Triclinic Li2Sb2SeS3 from first principles

This crystal was derived from LiSbS2 (P-3m1; itself made from MnTe by substitution) by relaxing it anew from a structure of space group C2/c, then replacing 25% of the S by Se in an ordered pattern.

PBEsol: plane-wave DFT (VASP), gave the structure
PET-OMat-S: machine-learned potential, relaxed for itself

Computing times, on virtual CPUs of a shared server
Method | k-points | One run
PBEsol (VASP) | 5×5×4 | 2.1 min on 1 CPU
HSE06 (VASP) | 3×3×3 | 1.8 min on 4 CPUs
PET-OMat-S | n/a | under 1 s on 1 CPU
One run is the wall time to compute the 8-atom cell from scratch, at fixed geometry with those k-points, plus any analysis of its bands, orbitals and charges, which differs between methods.

The formation energy's elemental references include the S8 molecule.

The crystal is triclinic (P1). Its primitive cell in fractional coordinates:
a, b, c = 5.506, 5.423, 6.734 Å; α, β, γ = 113.41°, 114.3°, 90.13°
Li 0.1386 0.8876 0.7674
Li 0.8724 0.1153 0.2418
Se 0.8794 0.62 0.2586
S 0.3755 0.106 0.2454
S 0.1058 0.3822 0.7529
S 0.6185 0.8931 0.7467
Sb 0.3723 0.6356 0.2456
Sb 0.6375 0.3603 0.7417

Property | Method and value
Formation energy (eV/atom) | PBEsol gives −0.704, PET-OMat-S gives −0.665
Volume per atom (Å³) | PBEsol gives 20.61, PET-OMat-S gives 22.57
Bulk modulus (GPa) | PET-OMat-S gives 20

It has no band gap in PBEsol.

At 0 K, PET-OMat-S finds a vibration that is very soft or unstable.